Relaxed structures: Sb2Se2Te

Sheets with different numbers of (0001) layers were taken from layered Sb2Se2Te, stacked as in the bulk. Each sheet stands free in vacuum, and its atoms and in-plane lattice relaxed.

A sheet of Sb2Se2Te (R3m), 1 layer, relaxed in r2SCAN+D3(BJ) (VASP):
5
Lattice="4.0964 0 0 -2.0482 3.5476 0 0 0 19.9941" pbc="T T F"
Te 0 0 6.518
Sb 2.048 1.183 8.298
Se 0 2.365 10.13
Sb 0 0 11.975
Se 2.048 1.183 13.472

A sheet of Sb2Se2Te (R3m), 2 layers, relaxed in r2SCAN+D3(BJ) (VASP):
10
Lattice="4.1018 0 0 -2.0509 3.5522 0 0 0 29.6841" pbc="T T F"
Te 0 0 6.42
Sb 2.051 1.184 8.197
Se 0 2.368 10.028
Sb 0 0 11.86
Se 2.051 1.184 13.364
Te 0 2.368 16.319
Sb 0 0 18.099
Se 2.051 1.184 19.924
Sb 0 2.368 21.766
Se 0 0 23.257

A sheet of Sb2Se2Te (R3m), 3 layers, relaxed in r2SCAN+D3(BJ) (VASP):
15
Lattice="4.1027 0 0 -2.0514 3.5531 0 0 0 39.374" pbc="T T F"
Te 0 0 6.305
Sb 2.051 1.184 8.08
Se 0 2.369 9.911
Sb 0 0 11.743
Se 2.051 1.184 13.247
Te 0 2.369 16.215
Sb 0 0 17.994
Se 2.051 1.184 19.823
Sb 0 2.369 21.656
Se 0 0 23.157
Te 2.051 1.184 26.125
Sb 0 2.369 27.905
Se 0 0 29.731
Sb 2.051 1.184 31.572
Se 0 2.369 33.064
